Relaxed structures: GeSn2

A uniaxial stress strained GeSn2 along [0001]. Positive strain is tensile. Indices refer to the conventional cell of the ordered crystal (P3m1). On the cubic axes of the simpler crystal in which Sn and Ge aren't told apart, [0001] is of the type <111>. The atoms and the rest of the lattice relaxed, so that the only stress is the imposed one.

GeSn2 (P3m1), relaxed in HSE06:
{"group": "P3m1", "cell": {"a": 4.442, "c": 21.82}, "sites": [["Ge", "1a", 0, 0, 0.3783], ["Ge", "1a", 0, 0, 0.7489], ["Ge", "1b", "1/3", "2/3", 0.4105], ["Ge", "1c", "2/3", "1/3", 0.0869], ["Sn", "1a", 0, 0, 0.2565], ["Sn", "1a", 0, 0, 0.8704], ["Sn", "1b", "1/3", "2/3", 0.0483], ["Sn", "1b", "1/3", "2/3", 0.5324], ["Sn", "1b", "1/3", "2/3", 0.9185], ["Sn", "1c", "2/3", "1/3", 0.2084], ["Sn", "1c", "2/3", "1/3", 0.5804], ["Sn", "1c", "2/3", "1/3", 0.7103]]}

GeSn2 (P3m1), +1.5% uniaxial strain along [0001], relaxed in r2SCAN:
{"group": "P3m1", "cell": {"a": 4.432, "c": 22.168}, "sites": [["Ge", "1a", 0, 0, 0.3781], ["Ge", "1a", 0, 0, 0.7492], ["Ge", "1b", "1/3", "2/3", 0.4107], ["Ge", "1c", "2/3", "1/3", 0.0874], ["Sn", "1a", 0, 0, 0.2573], ["Sn", "1a", 0, 0, 0.8697], ["Sn", "1b", "1/3", "2/3", 0.0483], ["Sn", "1b", "1/3", "2/3", 0.5315], ["Sn", "1b", "1/3", "2/3", 0.9191], ["Sn", "1c", "2/3", "1/3", 0.2079], ["Sn", "1c", "2/3", "1/3", 0.5809], ["Sn", "1c", "2/3", "1/3", 0.71]]}

GeSn2 (P3m1), +1.5% uniaxial strain along [0001], relaxed in PBEsol:
{"group": "P3m1", "cell": {"a": 4.413, "c": 22.109}, "sites": [["Ge", "1a", 0, 0, 0.3787], ["Ge", "1a", 0, 0, 0.7489], ["Ge", "1b", "1/3", "2/3", 0.4103], ["Ge", "1c", "2/3", "1/3", 0.0872], ["Sn", "1a", 0, 0, 0.258], ["Sn", "1a", 0, 0, 0.8693], ["Sn", "1b", "1/3", "2/3", 0.0483], ["Sn", "1b", "1/3", "2/3", 0.531], ["Sn", "1b", "1/3", "2/3", 0.9195], ["Sn", "1c", "2/3", "1/3", 0.2075], ["Sn", "1c", "2/3", "1/3", 0.5813], ["Sn", "1c", "2/3", "1/3", 0.7101]]}

GeSn2 (P3m1), +1.5% uniaxial strain along [0001], relaxed in HSE06:
{"group": "P3m1", "cell": {"a": 4.429, "c": 22.142}, "sites": [["Ge", "1a", 0, 0, 0.378], ["Ge", "1a", 0, 0, 0.7493], ["Ge", "1b", "1/3", "2/3", 0.4109], ["Ge", "1c", "2/3", "1/3", 0.0874], ["Sn", "1a", 0, 0, 0.257], ["Sn", "1a", 0, 0, 0.87], ["Sn", "1b", "1/3", "2/3", 0.048], ["Sn", "1b", "1/3", "2/3", 0.5319], ["Sn", "1b", "1/3", "2/3", 0.9189], ["Sn", "1c", "2/3", "1/3", 0.208], ["Sn", "1c", "2/3", "1/3", 0.5808], ["Sn", "1c", "2/3", "1/3", 0.7099]]}

GeSn2 (P3m1), +3% uniaxial strain along [0001], relaxed in r2SCAN:
{"group": "P3m1", "cell": {"a": 4.419, "c": 22.496}, "sites": [["Ge", "1a", 0, 0, 0.3778], ["Ge", "1a", 0, 0, 0.7497], ["Ge", "1b", "1/3", "2/3", 0.4109], ["Ge", "1c", "2/3", "1/3", 0.0879], ["Sn", "1a", 0, 0, 0.2577], ["Sn", "1a", 0, 0, 0.8693], ["Sn", "1b", "1/3", "2/3", 0.0479], ["Sn", "1b", "1/3", "2/3", 0.531], ["Sn", "1b", "1/3", "2/3", 0.9195], ["Sn", "1c", "2/3", "1/3", 0.2075], ["Sn", "1c", "2/3", "1/3", 0.5812], ["Sn", "1c", "2/3", "1/3", 0.7096]]}

GeSn2 (P3m1), +3% uniaxial strain along [0001], relaxed in PBEsol:
{"group": "P3m1", "cell": {"a": 4.396, "c": 22.436}, "sites": [["Ge", "1a", 0, 0, 0.3783], ["Ge", "1a", 0, 0, 0.7494], ["Ge", "1b", "1/3", "2/3", 0.4106], ["Ge", "1c", "2/3", "1/3", 0.0877], ["Sn", "1a", 0, 0, 0.2586], ["Sn", "1a", 0, 0, 0.8687], ["Sn", "1b", "1/3", "2/3", 0.0479], ["Sn", "1b", "1/3", "2/3", 0.5303], ["Sn", "1b", "1/3", "2/3", 0.9201], ["Sn", "1c", "2/3", "1/3", 0.2069], ["Sn", "1c", "2/3", "1/3", 0.5818], ["Sn", "1c", "2/3", "1/3", 0.7096]]}

GeSn2 (P3m1), +3% uniaxial strain along [0001], relaxed in HSE06:
{"group": "P3m1", "cell": {"a": 4.417, "c": 22.469}, "sites": [["Ge", "1a", 0, 0, 0.3776], ["Ge", "1a", 0, 0, 0.7497], ["Ge", "1b", "1/3", "2/3", 0.4111], ["Ge", "1c", "2/3", "1/3", 0.0878], ["Sn", "1a", 0, 0, 0.2574], ["Sn", "1a", 0, 0, 0.8696], ["Sn", "1b", "1/3", "2/3", 0.0477], ["Sn", "1b", "1/3", "2/3", 0.5314], ["Sn", "1b", "1/3", "2/3", 0.9193], ["Sn", "1c", "2/3", "1/3", 0.2076], ["Sn", "1c", "2/3", "1/3", 0.5812], ["Sn", "1c", "2/3", "1/3", 0.7096]]}

GeSn2 (P3m1), +4.5% uniaxial strain along [0001], relaxed in r2SCAN:
{"group": "P3m1", "cell": {"a": 4.406, "c": 22.823}, "sites": [["Ge", "1a", 0, 0, 0.3776], ["Ge", "1a", 0, 0, 0.75], ["Ge", "1b", "1/3", "2/3", 0.4111], ["Ge", "1c", "2/3", "1/3", 0.0883], ["Sn", "1a", 0, 0, 0.2583], ["Sn", "1a", 0, 0, 0.8688], ["Sn", "1b", "1/3", "2/3", 0.0476], ["Sn", "1b", "1/3", "2/3", 0.5304], ["Sn", "1b", "1/3", "2/3", 0.9199], ["Sn", "1c", "2/3", "1/3", 0.2071], ["Sn", "1c", "2/3", "1/3", 0.5815], ["Sn", "1c", "2/3", "1/3", 0.7093]]}

GeSn2 (P3m1), +4.5% uniaxial strain along [0001], relaxed in PBEsol:
{"group": "P3m1", "cell": {"a": 4.38, "c": 22.763}, "sites": [["Ge", "1a", 0, 0, 0.3781], ["Ge", "1a", 0, 0, 0.7499], ["Ge", "1b", "1/3", "2/3", 0.4108], ["Ge", "1c", "2/3", "1/3", 0.0881], ["Sn", "1a", 0, 0, 0.2592], ["Sn", "1a", 0, 0, 0.8682], ["Sn", "1b", "1/3", "2/3", 0.0476], ["Sn", "1b", "1/3", "2/3", 0.5296], ["Sn", "1b", "1/3", "2/3", 0.9206], ["Sn", "1c", "2/3", "1/3", 0.2065], ["Sn", "1c", "2/3", "1/3", 0.5822], ["Sn", "1c", "2/3", "1/3", 0.7093]]}

GeSn2 (P3m1), +4.5% uniaxial strain along [0001], relaxed in HSE06:
{"group": "P3m1", "cell": {"a": 4.407, "c": 22.797}, "sites": [["Ge", "1a", 0, 0, 0.3773], ["Ge", "1a", 0, 0, 0.75], ["Ge", "1b", "1/3", "2/3", 0.4114], ["Ge", "1c", "2/3", "1/3", 0.0882], ["Sn", "1a", 0, 0, 0.2577], ["Sn", "1a", 0, 0, 0.8692], ["Sn", "1b", "1/3", "2/3", 0.0474], ["Sn", "1b", "1/3", "2/3", 0.5311], ["Sn", "1b", "1/3", "2/3", 0.9196], ["Sn", "1c", "2/3", "1/3", 0.2073], ["Sn", "1c", "2/3", "1/3", 0.5815], ["Sn", "1c", "2/3", "1/3", 0.7093]]}

GeSn2 (P3m1), +4.5% uniaxial strain along [0001], other dimensions held, relaxed in r2SCAN:
{"group": "P3m1", "cell": {"a": 4.447, "c": 22.823}, "sites": [["Ge", "1a", 0, 0, 0.3775], ["Ge", "1a", 0, 0, 0.7499], ["Ge", "1b", "1/3", "2/3", 0.4112], ["Ge", "1c", "2/3", "1/3", 0.0881], ["Sn", "1a", 0, 0, 0.2578], ["Sn", "1a", 0, 0, 0.8692], ["Sn", "1b", "1/3", "2/3", 0.0478], ["Sn", "1b", "1/3", "2/3", 0.5309], ["Sn", "1b", "1/3", "2/3", 0.9195], ["Sn", "1c", "2/3", "1/3", 0.2074], ["Sn", "1c", "2/3", "1/3", 0.5812], ["Sn", "1c", "2/3", "1/3", 0.7095]]}

GeSn2 (P3m1), +4.5% uniaxial strain along [0001], other dimensions held, relaxed in PBEsol:
{"group": "P3m1", "cell": {"a": 4.43, "c": 22.763}, "sites": [["Ge", "1a", 0, 0, 0.378], ["Ge", "1a", 0, 0, 0.7497], ["Ge", "1b", "1/3", "2/3", 0.4108], ["Ge", "1c", "2/3", "1/3", 0.0878], ["Sn", "1a", 0, 0, 0.2586], ["Sn", "1a", 0, 0, 0.8686], ["Sn", "1b", "1/3", "2/3", 0.0478], ["Sn", "1b", "1/3", "2/3", 0.5302], ["Sn", "1b", "1/3", "2/3", 0.9201], ["Sn", "1c", "2/3", "1/3", 0.2067], ["Sn", "1c", "2/3", "1/3", 0.5819], ["Sn", "1c", "2/3", "1/3", 0.7096]]}

GeSn2 (P3m1), +4.5% uniaxial strain along [0001], other dimensions held, relaxed in HSE06:
{"group": "P3m1", "cell": {"a": 4.442, "c": 22.797}, "sites": [["Ge", "1a", 0, 0, 0.3773], ["Ge", "1a", 0, 0, 0.75], ["Ge", "1b", "1/3", "2/3", 0.4114], ["Ge", "1c", "2/3", "1/3", 0.088], ["Sn", "1a", 0, 0, 0.2574], ["Sn", "1a", 0, 0, 0.8695], ["Sn", "1b", "1/3", "2/3", 0.0476], ["Sn", "1b", "1/3", "2/3", 0.5314], ["Sn", "1b", "1/3", "2/3", 0.9193], ["Sn", "1c", "2/3", "1/3", 0.2075], ["Sn", "1c", "2/3", "1/3", 0.5812], ["Sn", "1c", "2/3", "1/3", 0.7095]]}
